Computed properties of FeGa2Te4 (P-42m)

The starting structure is that of FeGa2Se4 (P-42m), with Se replaced by Te.

We optimised the atoms and lattice with plane-wave PBEsol in VASP, keeping the symmetry. We then ran r2SCAN (our DFT code) and PBE (our DFT code) on the result. For comparison we relaxed it with the machine-learned potential SevenNet-0.

Computing times, on virtual CPUs of a shared Intel Xeon (Granite Rapids) server
Method | k-points | One run
PBEsol (VASP) | 6×6×6 | not given
PBE (our DFT code) | 6×6×6 | 2.6 min on 4 CPUs
r2SCAN (our DFT code) | 6×6×6 | 2.5 min on 2 CPUs
HSEsol (our DFT code) | 4×4×4 | 2.3 min on 8 CPUs
SevenNet-0 | n/a | under 1 s on 1 CPU
One run is the wall time to compute the 7-atom cell from scratch, at fixed geometry with those k-points, plus any analysis of its bands, orbitals and charges, which differs between methods.

The density of states is a broadened average over interpolated bands, and can be 20% or more from the value at the Fermi level itself. Bulk FeGa2Te4 was computed with parallel spins. At its relaxed geometry under PBEsol, the lower of two antiparallel starts ends about 55 meV per magnetic atom lower, so the moment, gap and stability given are not the ground state's. The k-mesh alone can make changes of about 3% in the density of states, so its trend here is hardly resolved.

data_FeGa2Te4
_symmetry_space_group_name_H-M 'P-42m'
_symmetry_Int_Tables_number 111
_cell_length_a 5.851
_cell_length_b 5.851
_cell_length_c 5.954
_cell_angle_alpha 90
_cell_angle_beta 90
_cell_angle_gamma 90
loop_
_atom_site_label
_atom_site_fract_x
_atom_site_fract_y
_atom_site_fract_z
Fe1 0 0 0
Ga1 0 0.5 0.5
Te1 0.2636 0.2636 0.2237

At 0 K, SevenNet-0 finds a vibration that is very soft or unstable.

Property | Method and value
Formation energy (eV/atom) | PBEsol gives −0.110, SevenNet-0 gives −0.232
Spin moment per atom (μB) | PBEsol gives 0.55, r2SCAN gives 0.57, PBE gives 0.55
Volume per atom (Å³) | PBEsol gives 29.12, SevenNet-0 gives 31.35
Bulk modulus (GPa) | SevenNet-0 gives 25
Density of states at E_F (states/eV per atom) | PBEsol gives 0.48, r2SCAN gives 0.04, PBE gives 0.35

It has no band gap in PBEsol, and the states at the Fermi level are mainly Fe d.